Relaxed structures: Sn2TiS2Se4

Biaxial strain was applied to Sn2TiS2Se4 in the (0001) plane. Positive strain is tensile. Indices refer to the conventional cell of the ordered crystal (P-3m1). The atoms and the rest of the lattice relaxed, so that the only stress is the imposed one.

Sn2TiS2Se4 (P-3m1), relaxed in HSE06+D3(BJ) (VASP):
{"group": "P-3m1", "cell": {"a": 3.65, "c": 17.492}, "sites": [["S", "2d", "1/3", "2/3", 0.0732], ["Se", "2d", "1/3", "2/3", 0.4173], ["Se", "2d", "1/3", "2/3", 0.7664], ["Sn", "2c", 0, 0, 0.3254], ["Ti", "1a", 0, 0, 0]]}

Sn2TiS2Se4 (P-3m1), -1.5% biaxial strain in the (0001) plane, relaxed in r2SCAN+D3(BJ) (our DFT code):
{"group": "P-3m1", "cell": {"a": 3.646, "c": 18.334}, "sites": [["S", "2d", "1/3", "2/3", 0.0711], ["Se", "2d", "1/3", "2/3", 0.4134], ["Se", "2d", "1/3", "2/3", 0.7644], ["Sn", "2c", 0, 0, 0.3245], ["Ti", "1a", 0, 0, 0]]}

Sn2TiS2Se4 (P-3m1), -1.5% biaxial strain in the (0001) plane, relaxed in rVV10 (our DFT code):
{"group": "P-3m1", "cell": {"a": 3.721, "c": 18.198}, "sites": [["S", "2d", "1/3", "2/3", 0.0717], ["Se", "2d", "1/3", "2/3", 0.4167], ["Se", "2d", "1/3", "2/3", 0.7674], ["Sn", "2c", 0, 0, 0.3245], ["Ti", "1a", 0, 0, 0]]}

Sn2TiS2Se4 (P-3m1), -1.5% biaxial strain in the (0001) plane, relaxed in HSE06+D3(BJ) (VASP):
{"group": "P-3m1", "cell": {"a": 3.595, "c": 17.659}, "sites": [["S", "2d", "1/3", "2/3", 0.0739], ["Se", "2d", "1/3", "2/3", 0.4175], ["Se", "2d", "1/3", "2/3", 0.7666], ["Sn", "2c", 0, 0, 0.3254], ["Ti", "1a", 0, 0, 0]]}

Sn2TiS2Se4 (P-3m1), +1.5% biaxial strain in the (0001) plane, relaxed in r2SCAN+D3(BJ) (our DFT code):
{"group": "P-3m1", "cell": {"a": 3.757, "c": 17.97}, "sites": [["S", "2d", "1/3", "2/3", 0.0696], ["Se", "2d", "1/3", "2/3", 0.4132], ["Se", "2d", "1/3", "2/3", 0.7643], ["Sn", "2c", 0, 0, 0.3244], ["Ti", "1a", 0, 0, 0]]}

Sn2TiS2Se4 (P-3m1), +1.5% biaxial strain in the (0001) plane, relaxed in rVV10 (our DFT code):
{"group": "P-3m1", "cell": {"a": 3.834, "c": 17.72}, "sites": [["S", "2d", "1/3", "2/3", 0.0704], ["Se", "2d", "1/3", "2/3", 0.4176], ["Se", "2d", "1/3", "2/3", 0.7674], ["Sn", "2c", 0, 0, 0.3249], ["Ti", "1a", 0, 0, 0]]}

Sn2TiS2Se4 (P-3m1), +1.5% biaxial strain in the (0001) plane, relaxed in HSE06+D3(BJ) (VASP):
{"group": "P-3m1", "cell": {"a": 3.705, "c": 17.303}, "sites": [["S", "2d", "1/3", "2/3", 0.0724], ["Se", "2d", "1/3", "2/3", 0.4173], ["Se", "2d", "1/3", "2/3", 0.7662], ["Sn", "2c", 0, 0, 0.3255], ["Ti", "1a", 0, 0, 0]]}

Sn2TiS2Se4 (P-3m1), +3% biaxial strain in the (0001) plane, relaxed in r2SCAN+D3(BJ) (our DFT code):
{"group": "P-3m1", "cell": {"a": 3.812, "c": 17.761}, "sites": [["S", "2d", "1/3", "2/3", 0.0688], ["Se", "2d", "1/3", "2/3", 0.4133], ["Se", "2d", "1/3", "2/3", 0.7643], ["Sn", "2c", 0, 0, 0.3245], ["Ti", "1a", 0, 0, 0]]}

Sn2TiS2Se4 (P-3m1), +3% biaxial strain in the (0001) plane, relaxed in rVV10 (our DFT code):
{"group": "P-3m1", "cell": {"a": 3.891, "c": 17.459}, "sites": [["S", "2d", "1/3", "2/3", 0.0697], ["Se", "2d", "1/3", "2/3", 0.4185], ["Se", "2d", "1/3", "2/3", 0.7673], ["Sn", "2c", 0, 0, 0.3254], ["Ti", "1a", 0, 0, 0]]}

Sn2TiS2Se4 (P-3m1), +3% biaxial strain in the (0001) plane, relaxed in HSE06+D3(BJ) (VASP):
{"group": "P-3m1", "cell": {"a": 3.76, "c": 17.101}, "sites": [["S", "2d", "1/3", "2/3", 0.0716], ["Se", "2d", "1/3", "2/3", 0.4173], ["Se", "2d", "1/3", "2/3", 0.766], ["Sn", "2c", 0, 0, 0.3255], ["Ti", "1a", 0, 0, 0]]}

Sn2TiS2Se4 (P-3m1), +3% biaxial strain in the (0001) plane, other dimensions held, relaxed in r2SCAN+D3(BJ) (our DFT code):
{"group": "P-3m1", "cell": {"a": 3.812, "c": 18.163}, "sites": [["S", "2d", "1/3", "2/3", 0.0675], ["Se", "2d", "1/3", "2/3", 0.4113], ["Se", "2d", "1/3", "2/3", 0.7628], ["Sn", "2c", 0, 0, 0.3242], ["Ti", "1a", 0, 0, 0]]}

Sn2TiS2Se4 (P-3m1), +3% biaxial strain in the (0001) plane, other dimensions held, relaxed in rVV10 (our DFT code):
{"group": "P-3m1", "cell": {"a": 3.891, "c": 17.968}, "sites": [["S", "2d", "1/3", "2/3", 0.0681], ["Se", "2d", "1/3", "2/3", 0.4158], ["Se", "2d", "1/3", "2/3", 0.7653], ["Sn", "2c", 0, 0, 0.3251], ["Ti", "1a", 0, 0, 0]]}

Sn2TiS2Se4 (P-3m1), +3% biaxial strain in the (0001) plane, other dimensions held, relaxed in HSE06+D3(BJ) (VASP):
{"group": "P-3m1", "cell": {"a": 3.76, "c": 17.493}, "sites": [["S", "2d", "1/3", "2/3", 0.0703], ["Se", "2d", "1/3", "2/3", 0.4156], ["Se", "2d", "1/3", "2/3", 0.7642], ["Sn", "2c", 0, 0, 0.3256], ["Ti", "1a", 0, 0, 0]]}
